Relaxed structures: Zr2Co

In Zr2Co, a fraction x of the Co atoms was replaced by Ga. Every composition used one cell of 12 atoms with 4 of these sites, and the atoms and the lattice relaxed.

Zr2Co (I4/mcm), relaxed in r2SCAN+rVV10 (our DFT code):
{"group": "I4/mcm", "cell": {"a": 6.278, "c": 5.542}, "sites": [["Co", "4a", 0, 0, 0.25], ["Zr", "8h", 0.1751, 0.3249, 0]]}

Zr2Co (I4/mcm), relaxed in HSE06 (our DFT code):
{"group": "I4/mcm", "cell": {"a": 6.246, "c": 5.624}, "sites": [["Co", "4a", 0, 0, 0.25], ["Zr", "8h", 0.1778, 0.3222, 0]]}

Zr8GaCo3 (P422), relaxed in PBEsol (our DFT code):
{"group": "P422", "cell": {"a": 6.427, "c": 5.26}, "sites": [["Co", "1a", 0, 0, 0], ["Co", "1c", 0.5, 0.5, 0], ["Co", "1d", 0.5, 0.5, 0.5], ["Ga", "1b", 0, 0, 0.5], ["Zr", "8p", 0.1717, 0.3424, 0.7524]]}

Zr8GaCo3 (P422), relaxed in r2SCAN+rVV10 (our DFT code):
{"group": "P422", "cell": {"a": 6.448, "c": 5.365}, "sites": [["Co", "1a", 0, 0, 0], ["Co", "1c", 0.5, 0.5, 0], ["Co", "1d", 0.5, 0.5, 0.5], ["Ga", "1b", 0, 0, 0.5], ["Zr", "8p", 0.1733, 0.3414, 0.7527]]}

Zr8GaCo3 (P422), relaxed in TM (VASP):
{"group": "P422", "cell": {"a": 6.454, "c": 5.328}, "sites": [["Co", "1a", 0, 0, 0], ["Co", "1c", 0.5, 0.5, 0], ["Co", "1d", 0.5, 0.5, 0.5], ["Ga", "1b", 0, 0, 0.5], ["Zr", "8p", 0.1723, 0.3416, 0.7523]]}

Zr4GaCo (I422), relaxed in r2SCAN (our DFT code):
{"group": "I422", "cell": {"a": 6.639, "c": 5.224}, "sites": [["Co", "2a", 0, 0, 0], ["Ga", "2b", 0, 0, 0.5], ["Zr", "8j", 0.1602, 0.3398, 0.25]]}

Zr4GaCo (I422), relaxed in PBEsol (our DFT code):
{"group": "I422", "cell": {"a": 6.591, "c": 5.119}, "sites": [["Co", "2a", 0, 0, 0], ["Ga", "2b", 0, 0, 0.5], ["Zr", "8j", 0.1596, 0.3404, 0.25]]}

Zr4GaCo (I422), relaxed in r2SCAN+rVV10 (our DFT code):
{"group": "I422", "cell": {"a": 6.621, "c": 5.201}, "sites": [["Co", "2a", 0, 0, 0], ["Ga", "2b", 0, 0, 0.5], ["Zr", "8j", 0.1601, 0.3399, 0.25]]}

Zr4GaCo (I422), relaxed in TM (VASP):
{"group": "I422", "cell": {"a": 6.621, "c": 5.174}, "sites": [["Co", "2a", 0, 0, 0], ["Ga", "2b", 0, 0, 0.5], ["Zr", "8j", 0.1602, 0.3398, 0.25]]}

Zr4GaCo (I422), relaxed in HSE06 (our DFT code):
{"group": "I422", "cell": {"a": 6.613, "c": 5.247}, "sites": [["Co", "2a", 0, 0, 0], ["Ga", "2b", 0, 0, 0.5], ["Zr", "8j", 0.16, 0.34, 0.25]]}

Zr8Ga3Co (P422), relaxed in PBEsol (our DFT code):
{"group": "P422", "cell": {"a": 6.611, "c": 5.269}, "sites": [["Co", "1d", 0.5, 0.5, 0.5], ["Ga", "1a", 0, 0, 0], ["Ga", "1b", 0, 0, 0.5], ["Ga", "1c", 0.5, 0.5, 0], ["Zr", "8p", 0.1619, 0.3477, 0.7477]]}

Zr8Ga3Co (P422), relaxed in r2SCAN+rVV10 (our DFT code):
{"group": "P422", "cell": {"a": 6.645, "c": 5.348}, "sites": [["Co", "1d", 0.5, 0.5, 0.5], ["Ga", "1a", 0, 0, 0], ["Ga", "1b", 0, 0, 0.5], ["Ga", "1c", 0.5, 0.5, 0], ["Zr", "8p", 0.1622, 0.347, 0.7473]]}

Zr8Ga3Co (P422), relaxed in TM (VASP):
{"group": "P422", "cell": {"a": 6.652, "c": 5.307}, "sites": [["Co", "1d", 0.5, 0.5, 0.5], ["Ga", "1a", 0, 0, 0], ["Ga", "1b", 0, 0, 0.5], ["Ga", "1c", 0.5, 0.5, 0], ["Zr", "8p", 0.1623, 0.3466, 0.7478]]}

Zr2Ga (I4/mcm), relaxed in r2SCAN+rVV10 (our DFT code):
{"group": "I4/mcm", "cell": {"a": 6.692, "c": 5.403}, "sites": [["Ga", "4a", 0, 0, 0.25], ["Zr", "8h", 0.1535, 0.3465, 0.5]]}

Zr2Ga (I4/mcm), relaxed in TM (VASP):
{"group": "I4/mcm", "cell": {"a": 6.683, "c": 5.394}, "sites": [["Ga", "4a", 0, 0, 0.25], ["Zr", "8h", 0.1543, 0.3457, 0.5]]}
